HfZr4In (Cmmm)

This crystal was derived from ScZr4In (Cmmm) by replacing Sc by Hf.

How was it computed?
We optimised the atoms and lattice with plane-wave r2SCAN in our DFT code, keeping the symmetry. For comparison we relaxed it with the hybrid HSE06 (our DFT code), PBEsol (our DFT code) and the machine-learned potential PET-MAD-S 1.6.

Computing times, on virtual CPUs of a shared AMD EPYC server
Method | k-points | One run
r2SCAN (our DFT code) | 10×10×9 | 1.8 min on 1 CPU
r2SCAN (GPAW) | 10×10×9 | not given
PBEsol (our DFT code) | 10×10×9 | 1.7 min on 1 CPU
r2SCAN+SOC (our DFT code) | 10×10×9 | 1.9 min on 2 CPUs
HSE12s+SOC (our DFT code) | 8×8×7 | 3.3 min on 16 CPUs
HSE06 (our DFT code) | 8×8×7 | 41 s on 8 CPUs
PET-MAD-S 1.6 | n/a | under 1 s on 1 CPU
One run is the wall time to compute the 6-atom cell from scratch, at fixed geometry with those k-points, plus any analysis of its bands, orbitals and charges, which differs between methods.

HSE06 tends to make a metal's bands too wide and its moments too large, so a GGA is often nearer to measurement. The density of states is a broadened average over interpolated bands, and can be 20% or more from the value at the Fermi level itself.

Where are the atoms?
The crystal is orthorhombic (Cmmm). Its primitive cell in extended XYZ format, in Å:
6
Lattice="2.2291 -6.8912 0 2.2291 6.8912 0 0 0 4.4124" pbc="T T T"
Hf 0 0 0
Zr 2.229 -2.266 0
Zr 2.229 2.266 0
Zr 2.229 -4.61 2.206
Zr 2.229 4.61 2.206
In 2.229 0 2.206

What does the calculation predict?
Property | r2SCAN | HSE06 | PBEsol | PET-MAD-S 1.6
Formation energy (eV/atom) | −0.148 | −0.115 | −0.148 | −0.141
Volume per atom (Å³) | 22.59 | 22.65 | 21.73 | 22.60
Bulk modulus (GPa) | n/a | n/a | 104 | 87
Density of states at E_F (states/eV per atom) | 1.06 | 0.92 | 1.11 | n/a
Shear modulus (GPa) | n/a | n/a | 36 | 32
Debye temperature from elasticity (K) | n/a | n/a | 249 | 236
Highest phonon at Γ (cm⁻¹) | n/a | 192 | 187 | 176

It has no band gap in r2SCAN, and the states at the Fermi level are mainly Zr d. It has none in HSE12s+SOC or HSE06 either.

What is known of its stability?
At 0 K, PBEsol finds no imaginary vibration at the zone centre.